Relaxed structures: InGaTe2

A second layer was laid on a sheet of InGaTe2, in different stackings. The atoms and the in-plane lattice relaxed, and the threefold axis kept the layers from sliding.

A sheet of InGaTe2, two layers, turned 180°, Te over Ga, relaxed in PBE+D3(BJ) (GPAW):
8
Lattice="4.1809 0 0 -2.0905 3.6208 0 0 0 26.6631" pbc="T T F"
Te 0 0 6.379
In 2.09 1.207 7.844
Ga 2.09 1.207 10.456
Te 0 0 11.701
Te 2.09 1.207 14.961
In 0 0 16.425
Ga 0 0 19.038
Te 2.09 1.207 20.282

A sheet of InGaTe2, two layers, turned 180°, Te over a hollow, relaxed in PBE+D3(BJ) (GPAW):
8
Lattice="4.1921 0 0 -2.0961 3.6305 0 0 0 26.6631" pbc="T T F"
Te 0 0 6.477
In 2.096 1.21 7.934
Ga 2.096 1.21 10.547
Te 0 0 11.781
Te 0 2.42 14.881
In 2.096 1.21 16.334
Ga 2.096 1.21 18.948
Te 0 2.42 20.185
